Computed properties of ZrTiVSi3 (Amm2)

ZrTiVSi3 was derived from ZrTiNiSi3 (Amm2; itself made from TiSi2 by substitution) by replacing Ni by V.

How was it computed?
PBEsol: plane-wave DFT (VASP), gave the structure
PET-OMat-S: machine-learned potential, relaxed for itself

Computing times, on virtual CPUs of a shared server
Method | k-points | One run
PBEsol (VASP) | 11×11×11 | 2.3 min on 2 CPUs
PET-OMat-S | n/a | under 1 s on 1 CPU
One run is the wall time to compute the 6-atom cell from scratch, at fixed geometry with those k-points, plus any analysis of its bands, orbitals and charges, which differs between methods.

The density of states is a broadened average over interpolated bands, and can be 20% or more from the value at the Fermi level itself.

What does the calculation predict?
Formation energy (eV/atom): PBEsol gives −0.632, PET-OMat-S gives −0.536
Volume per atom (Å³): PBEsol gives 15.13, PET-OMat-S gives 15.61
Bulk modulus (GPa): PET-OMat-S gives 130
Density of states at E_F (states/eV per atom): PBEsol gives 0.47

It has no band gap in PBEsol, and the states at the Fermi level are mainly V d and Ti d.

What is known of its stability?
At 0 K, PET-OMat-S finds no imaginary vibration in a supercell of 24 atoms.

Where are the atoms?
The crystal is orthorhombic (Amm2). Its primitive cell in fractional coordinates:
a, b, c = 3.716, 3.626, 6.99 Å; α, β, γ = 90°, 105.41°, 90°
Si 0.5424 0 0.0849
Si 0.7669 0.5 0.5337
Si 0.2662 0 0.5325
Ti 0.9094 0 0.8188
V 0.4077 0.5 0.8154
Zr 0.1073 0.5 0.2146